Tetragonal Lu2CrGa8 from first principles

The starting structure is that of Lu2FeGa8 (P4/mmm), with Fe replaced by Cr.

VASP relaxed the atoms and the lattice in PBE, with PBE PAW potentials (Cr_pv, Ga_d, Lu_3), a 520 eV cutoff, Gaussian smearing of 0.1 eV and 6×6×1 k-points along the computed cell's own vectors. The spins are collinear and spin–orbit coupling is left out, so no moment has an orbital part. An atom's moment is the part within a sphere round it, so the atoms' moments needn't add up to the cell's. In a test, such moments on V to Ni lay typically 0.2 to 0.4 μB from measured ordered moments. In a test, a search of spin orders like the one below ended with antiparallel spins for three in four known antiferromagnets, and with parallel ones for seven in eight ferromagnets.

Computing times, on virtual CPUs of a shared Intel Xeon server
Method | k-points | Work | Runs | Total CPU time
PBE (VASP) | 6×6×1 | 1 cell of 22 atoms, relaxed | 9 | 6.3 h
A total includes any relaxation, mostly from another method's geometry, and further runs for band edges, spin states, other properties or references, whose cells and meshes can differ.

The PBE formation energy is against the pure elements, each relaxed by the same method, and has no fitted corrections. In a test on known compounds, such values lay typically 0.05 eV per atom from measured enthalpies, and over 0.18 in one case of ten. It doesn't show whether the crystal is stable against other compounds.

The crystal is tetragonal (P4/mmm). Its 22-atom cell in fractional coordinates:
a, b, c = 4.216, 4.216, 22.647 Å; α, β, γ = 90°, 90°, 90°
Cr 0 0 0
Cr 0 0 0.5
Ga 0.5 0 0.4372
Ga 0 0.5 0.4372
Ga 0.5 0 0.0628
Ga 0 0.5 0.0628
Ga 0.5 0 0.25
Ga 0 0.5 0.25
Ga 0.5 0.5 0.3444
Ga 0.5 0.5 0.1556
Ga 0.5 0 0.9372
Ga 0 0.5 0.9372
Ga 0.5 0 0.5628
Ga 0 0.5 0.5628
Ga 0.5 0 0.75
Ga 0 0.5 0.75
Ga 0.5 0.5 0.8444
Ga 0.5 0.5 0.6556
Lu 0 0 0.3441
Lu 0 0 0.1559
Lu 0 0 0.8441
Lu 0 0 0.6559

Spin moments in μB, in the same order of atoms:
PBE: 2.35 −2.35 0.02 0.02 −0.02 −0.02 0.00 0.00 0.01 −0.01 −0.02 −0.02 0.02 0.02 0.00 0.00 −0.01 0.01 0.02 −0.02 −0.02 0.02

Property | Method and value
Net spin moment of the 22-atom cell | PBE gives 0.00 μB
Formation energy | PBE gives −0.347 eV/atom
Volume | PBE gives 18.30 Å³ per atom

In PBE the state given has antiparallel spins that cancel, and no gap or one of under 0.1 eV. Its spins started with sizes of 3 μB on Cr. The cell was doubled to hold this order. The crystal was first relaxed from a start with parallel spins, and two other patterns of signs were then tried at that geometry. The lower lay 51 meV per atom of Cr below the first state, so it was relaxed in its turn and is the one given. The first had parallel spins, with a net moment of 4.80 μB for this cell. An order that wasn't tried may lie lower. The relaxation kept the symmetry of the atoms and their starting spins. Any distortions of under 0.02 Å were then averaged out.